Relaxed structures: TiW2Al5

A uniaxial stress strained TiW2Al5 along [110]. Positive strain is tensile. The atoms and the rest of the lattice relaxed, so that the only stress is the imposed one.

TiW2Al5 (P4/mmm), relaxed in PBEsol (VASP):
{"group": "P4/mmm", "cell": {"a": 3.855, "c": 8.104}, "sites": [["Al", "1c", 0.5, 0.5, 0], ["Al", "4i", 0, 0.5, 0.2504], ["Ti", "1b", 0, 0, 0.5], ["W", "1a", 0, 0, 0], ["W", "1d", 0.5, 0.5, 0.5]]}

TiW2Al5 (P4/mmm), relaxed in BEEF-vdW (VASP):
{"group": "P4/mmm", "cell": {"a": 3.887, "c": 8.151}, "sites": [["Al", "1c", 0.5, 0.5, 0], ["Al", "4i", 0, 0.5, 0.2502], ["Ti", "1b", 0, 0, 0.5], ["W", "1a", 0, 0, 0], ["W", "1d", 0.5, 0.5, 0.5]]}

TiW2Al5 (P4/mmm), -0.5% uniaxial strain along [110], relaxed in r2SCAN (VASP):
{"group": "Cmmm", "cell": {"a": 5.444, "b": 5.47, "c": 8.117}, "sites": [["Al", "2b", 0, 0.5, 0], ["Al", "8m", 0.25, 0.25, 0.2496], ["Ti", "2d", 0, 0, 0.5], ["W", "2a", 0, 0, 0], ["W", "2c", 0, 0.5, 0.5]]}

TiW2Al5 (P4/mmm), -0.5% uniaxial strain along [110], relaxed in PBEsol (VASP):
{"group": "Cmmm", "cell": {"a": 5.425, "b": 5.449, "c": 8.126}, "sites": [["Al", "2b", 0, 0.5, 0], ["Al", "8m", 0.25, 0.25, 0.2504], ["Ti", "2d", 0, 0, 0.5], ["W", "2a", 0, 0, 0], ["W", "2c", 0, 0.5, 0.5]]}

TiW2Al5 (P4/mmm), -0.5% uniaxial strain along [110], relaxed in BEEF-vdW (VASP):
{"group": "Cmmm", "cell": {"a": 5.47, "b": 5.495, "c": 8.172}, "sites": [["Al", "2b", 0, 0.5, 0], ["Al", "8m", 0.25, 0.25, 0.2502], ["Ti", "2d", 0, 0, 0.5], ["W", "2a", 0, 0, 0], ["W", "2c", 0, 0.5, 0.5]]}

TiW2Al5 (P4/mmm), +0.5% uniaxial strain along [110], relaxed in r2SCAN (VASP):
{"group": "Cmmm", "cell": {"a": 5.473, "b": 5.499, "c": 8.074}, "sites": [["Al", "2b", 0, 0.5, 0], ["Al", "8m", 0.25, 0.25, 0.2496], ["Ti", "2d", 0, 0, 0.5], ["W", "2a", 0, 0, 0], ["W", "2c", 0, 0.5, 0.5]]}

TiW2Al5 (P4/mmm), +0.5% uniaxial strain along [110], relaxed in PBEsol (VASP):
{"group": "Cmmm", "cell": {"a": 5.454, "b": 5.479, "c": 8.08}, "sites": [["Al", "2b", 0, 0.5, 0], ["Al", "8m", 0.25, 0.25, 0.2503], ["Ti", "2d", 0, 0, 0.5], ["W", "2a", 0, 0, 0], ["W", "2c", 0, 0.5, 0.5]]}

TiW2Al5 (P4/mmm), +0.5% uniaxial strain along [110], relaxed in BEEF-vdW (VASP):
{"group": "Cmmm", "cell": {"a": 5.5, "b": 5.525, "c": 8.127}, "sites": [["Al", "2b", 0, 0.5, 0], ["Al", "8m", 0.25, 0.25, 0.2501], ["Ti", "2d", 0, 0, 0.5], ["W", "2a", 0, 0, 0], ["W", "2c", 0, 0.5, 0.5]]}

TiW2Al5 (P4/mmm), +1% uniaxial strain along [110], relaxed in r2SCAN (VASP):
{"group": "Cmmm", "cell": {"a": 5.475, "b": 5.526, "c": 8.053}, "sites": [["Al", "2b", 0, 0.5, 0], ["Al", "8m", 0.25, 0.25, 0.2495], ["Ti", "2d", 0, 0, 0.5], ["W", "2a", 0, 0, 0], ["W", "2c", 0, 0.5, 0.5]]}

TiW2Al5 (P4/mmm), +1% uniaxial strain along [110], relaxed in PBEsol (VASP):
{"group": "Cmmm", "cell": {"a": 5.457, "b": 5.506, "c": 8.057}, "sites": [["Al", "2b", 0, 0.5, 0], ["Al", "8m", 0.25, 0.25, 0.2503], ["Ti", "2d", 0, 0, 0.5], ["W", "2a", 0, 0, 0], ["W", "2c", 0, 0.5, 0.5]]}

TiW2Al5 (P4/mmm), +1% uniaxial strain along [110], relaxed in BEEF-vdW (VASP):
{"group": "Cmmm", "cell": {"a": 5.502, "b": 5.553, "c": 8.105}, "sites": [["Al", "2b", 0, 0.5, 0], ["Al", "8m", 0.25, 0.25, 0.2501], ["Ti", "2d", 0, 0, 0.5], ["W", "2a", 0, 0, 0], ["W", "2c", 0, 0.5, 0.5]]}

TiW2Al5 (P4/mmm), +1% uniaxial strain along [110], other dimensions held, relaxed in r2SCAN (VASP):
{"group": "Cmmm", "cell": {"a": 5.472, "b": 5.526, "c": 8.096}, "sites": [["Al", "2b", 0, 0.5, 0], ["Al", "8m", 0.25, 0.25, 0.2497], ["Ti", "2d", 0, 0, 0.5], ["W", "2a", 0, 0, 0], ["W", "2c", 0, 0.5, 0.5]]}

TiW2Al5 (P4/mmm), +1% uniaxial strain along [110], other dimensions held, relaxed in PBEsol (VASP):
{"group": "Cmmm", "cell": {"a": 5.452, "b": 5.506, "c": 8.104}, "sites": [["Al", "2b", 0, 0.5, 0], ["Al", "8m", 0.25, 0.25, 0.2504], ["Ti", "2d", 0, 0, 0.5], ["W", "2a", 0, 0, 0], ["W", "2c", 0, 0.5, 0.5]]}

TiW2Al5 (P4/mmm), +1% uniaxial strain along [110], other dimensions held, relaxed in BEEF-vdW (VASP):
{"group": "Cmmm", "cell": {"a": 5.498, "b": 5.553, "c": 8.15}, "sites": [["Al", "2b", 0, 0.5, 0], ["Al", "8m", 0.25, 0.25, 0.2502], ["Ti", "2d", 0, 0, 0.5], ["W", "2a", 0, 0, 0], ["W", "2c", 0, 0.5, 0.5]]}
